Tetragonal SrCaH4 from first principles

This crystal was modelled from CaF2 (Fm-3m) by replacing F by H, then making a 1 + 1 superlattice of Ca and Sr (001) planes.

How was it computed?
Structure relaxed by PBEsol in the program ABINIT. Also run on that structure: the hybrid HSE06 (Quantum ESPRESSO). Relaxed separately: the machine-learned potential PET-OMat-S+D3(BJ) and r2SCAN+D3(BJ) (VASP).

Computing times, on virtual CPUs of a shared server
Method | k-points | One run
PBEsol (ABINIT) | 6×6×4 | 2.4 min on 1 CPU
r2SCAN+D3(BJ) (VASP) | 6×6×4 | not given
HSE06 (Quantum ESPRESSO) | 4×4×3 | not given
PET-OMat-S+D3(BJ) | n/a | under 1 s on 1 CPU
One run is the wall time to compute the 6-atom cell from scratch, at fixed geometry with those k-points, plus any analysis of its bands, orbitals and charges, which differs between methods.

What does the calculation predict?
Property | Method and value
Band gap (eV) | PBEsol gives 0.00, HSE06 gives 1.08, r2SCAN+D3(BJ) gives 0.61
Formation energy (eV/atom) | PBEsol gives −0.554, PET-OMat-S+D3(BJ) gives −0.602, r2SCAN+D3(BJ) gives −0.653
Volume per atom (Å³) | PBEsol gives 14.48, PET-OMat-S+D3(BJ) gives 14.56, r2SCAN+D3(BJ) gives 14.73
Bulk modulus (GPa) | PBEsol gives 41, PET-OMat-S+D3(BJ) gives 40, r2SCAN+D3(BJ) gives 41
Harmonic-mean electron mass (m_e) | r2SCAN+D3(BJ) gives 0.530
Harmonic-mean hole mass (m_e) | r2SCAN+D3(BJ) gives 0.32

It has no band gap in PBEsol.

What is known of its stability?
At 0 K, PBEsol in the program GPAW finds no imaginary vibration at the zone centre.

Where are the atoms?
The crystal is tetragonal (P4/mmm). Its primitive cell in extended XYZ format, in Å:
6
Lattice="0 -3.9394 0 -3.9394 0 0 0 0 -5.6" pbc="T T T"
H 0 -1.97 -4.125
H -1.97 0 -1.475
H -1.97 0 -4.125
H 0 -1.97 -1.475
Sr 0 0 0
Ca -1.97 -1.97 -2.8

Sr has 8 H at 2.46 Å; Ca has 8 H at 2.37 Å.